Computed properties of CaPdRuSi2 (I-4m2)

This crystal was modelled from CaPdRuGe2 (I-4m2) by replacing Ge by Si.

We optimised the atoms and lattice with plane-wave r2SCAN in our DFT code, keeping the symmetry. We then ran RPA@r2SCAN (VASP) on the result. For comparison we relaxed it with the hybrid HSE06 (our DFT code) and PBEsol (our DFT code).

Computing times, on virtual CPUs of a shared AMD EPYC server
Method | k-points | One run
r2SCAN (our DFT code) | 10×10×10 | 61 s on 1 CPU
r2SCAN (VASP) | 10×10×10 | not given
PBEsol (our DFT code) | 10×10×10 | 36 s on 1 CPU
rSCAN (VASP) | 10×10×10 | not given
r2SCAN-L (VASP) | 10×10×10 | not given
HISS (our DFT code) | 8×8×8 | 50 s on 4 CPUs
HSE06 (our DFT code) | 8×8×8 | 46 s on 4 CPUs
RPA@r2SCAN (VASP) | n/a | not given
One run is the wall time to compute the 5-atom cell from scratch, at fixed geometry with those k-points, plus any analysis of its bands, orbitals and charges, which differs between methods. The RPA's time for a cell covers about twenty starts of its program, on the primitive cell and several k-meshes, which count as one run.

The RPA's numerical error is about 5 meV per atom in a crystal with a clear gap and 15 in one without, or at times three times that, so it doesn't resolve smaller differences. HSE06 tends to make a metal's bands too wide and its moments too large, so a GGA is often nearer to measurement. The density of states is a broadened average over interpolated bands, and can be 20% or more from the value at the Fermi level itself.

Property | r2SCAN | HSE06 | PBEsol | RPA@r2SCAN
Formation energy (eV/atom) | −0.817 | −0.866 | −0.811 | −0.707
Volume per atom (Å³) | 16.89 | 16.78 | 16.59 | n/a
Bulk modulus (GPa) | n/a | 129 | 131 | n/a
Density of states at E_F (states/eV per atom) | 0.32 | 0.24 | 0.35 | n/a
Shear modulus (GPa) | n/a | 84 | 78 | n/a
Debye temperature from elasticity (K) | n/a | 481 | 465 | n/a
Highest phonon at Γ (cm⁻¹) | 406 | 414 | 418 | n/a

It has no band gap in r2SCAN. It has none in HISS or HSE06 either. The machine-learned potential MACE-MPA-0 disagrees on the shear modulus, giving 50 GPa.

At 0 K, r2SCAN finds no imaginary vibration at the zone centre.

The crystal is tetragonal (I-4m2). Its primitive cell in POSCAR format:
CaPdRuSi2
1.0
-4.0908 0 0
0 4.0908 0
-2.0454 2.0454 -5.0469
Ca Si Ru Pd
1 2 1 1
Direct
0 0 0
0.3749 0.3749 0.2503
0.6251 0.6251 0.7497
0.75 0.25 0.5
0.25 0.75 0.5